Relaxed structures: Sr6CTeCl6

In Sr6CTeCl6, every Te atom was replaced by S or Se. Each began in the structure of Sr6CTeCl6, and the atoms and the lattice relaxed within its symmetry.

Sr6CTeCl6 (P4/mmm), relaxed in GAM (VASP):
{"group": "P4/mmm", "cell": {"a": 6.146, "c": 12.105}, "sites": [["C", "1b", 0, 0, 0.5], ["Cl", "1c", 0.5, 0.5, 0], ["Cl", "1d", 0.5, 0.5, 0.5], ["Cl", "4i", 0, 0.5, 0.2462], ["Sr", "2e", 0, 0.5, 0.5], ["Sr", "2f", 0, 0.5, 0], ["Sr", "2g", 0, 0, 0.2891], ["Te", "1a", 0, 0, 0]]}

Sr6CTeCl6 (P4/mmm), relaxed in WC (SIESTA):
{"group": "P4/mmm", "cell": {"a": 6.003, "c": 11.851}, "sites": [["C", "1b", 0, 0, 0.5], ["Cl", "1c", 0.5, 0.5, 0], ["Cl", "1d", 0.5, 0.5, 0.5], ["Cl", "4i", 0, 0.5, 0.2457], ["Sr", "2e", 0, 0.5, 0.5], ["Sr", "2f", 0, 0.5, 0], ["Sr", "2g", 0, 0, 0.2865], ["Te", "1a", 0, 0, 0]]}

Sr6CSCl6 (P4/mmm), relaxed in PBEsol (GPAW):
{"group": "P4/mmm", "cell": {"a": 5.81, "c": 11.726}, "sites": [["C", "1b", 0, 0, 0.5], ["Cl", "1c", 0.5, 0.5, 0], ["Cl", "1d", 0.5, 0.5, 0.5], ["Cl", "4i", 0, 0.5, 0.2439], ["S", "1a", 0, 0, 0], ["Sr", "2e", 0, 0.5, 0.5], ["Sr", "2f", 0, 0.5, 0], ["Sr", "2g", 0, 0, 0.2789]]}

Sr6CSeCl6 (P4/mmm), relaxed in PBEsol (GPAW):
{"group": "P4/mmm", "cell": {"a": 5.867, "c": 11.765}, "sites": [["C", "1b", 0, 0, 0.5], ["Cl", "1c", 0.5, 0.5, 0], ["Cl", "1d", 0.5, 0.5, 0.5], ["Cl", "4i", 0, 0.5, 0.2446], ["Se", "1a", 0, 0, 0], ["Sr", "2e", 0, 0.5, 0.5], ["Sr", "2f", 0, 0.5, 0], ["Sr", "2g", 0, 0, 0.2812]]}

Sr6CSeCl6 (P4/mmm), relaxed in GAM (VASP):
{"group": "P4/mmm", "cell": {"a": 6.008, "c": 12.06}, "sites": [["C", "1b", 0, 0, 0.5], ["Cl", "1c", 0.5, 0.5, 0], ["Cl", "1d", 0.5, 0.5, 0.5], ["Cl", "4i", 0, 0.5, 0.2442], ["Se", "1a", 0, 0, 0], ["Sr", "2e", 0, 0.5, 0.5], ["Sr", "2f", 0, 0.5, 0], ["Sr", "2g", 0, 0, 0.2852]]}

Sr6CSeCl6 (P4/mmm), relaxed in WC (SIESTA):
{"group": "P4/mmm", "cell": {"a": 5.877, "c": 11.796}, "sites": [["C", "1b", 0, 0, 0.5], ["Cl", "1c", 0.5, 0.5, 0], ["Cl", "1d", 0.5, 0.5, 0.5], ["Cl", "4i", 0, 0.5, 0.2443], ["Se", "1a", 0, 0, 0], ["Sr", "2e", 0, 0.5, 0.5], ["Sr", "2f", 0, 0.5, 0], ["Sr", "2g", 0, 0, 0.2822]]}

Sr6CSeCl6 (P4/mmm), held on the lattice of Sr6CTeCl6, relaxed in r2SCAN (VASP):
{"group": "P4/mmm", "cell": {"a": 6.073, "c": 11.973}, "sites": [["C", "1b", 0, 0, 0.5], ["Cl", "1c", 0.5, 0.5, 0], ["Cl", "1d", 0.5, 0.5, 0.5], ["Cl", "4i", 0, 0.5, 0.2436], ["Se", "1a", 0, 0, 0], ["Sr", "2e", 0, 0.5, 0.5], ["Sr", "2f", 0, 0.5, 0], ["Sr", "2g", 0, 0, 0.2845]]}

Sr6CSeCl6 (P4/mmm), held on the lattice of Sr6CTeCl6, relaxed in PBEsol (GPAW):
{"group": "P4/mmm", "cell": {"a": 5.995, "c": 11.821}, "sites": [["C", "1b", 0, 0, 0.5], ["Cl", "1c", 0.5, 0.5, 0], ["Cl", "1d", 0.5, 0.5, 0.5], ["Cl", "4i", 0, 0.5, 0.2447], ["Se", "1a", 0, 0, 0], ["Sr", "2e", 0, 0.5, 0.5], ["Sr", "2f", 0, 0.5, 0], ["Sr", "2g", 0, 0, 0.282]]}
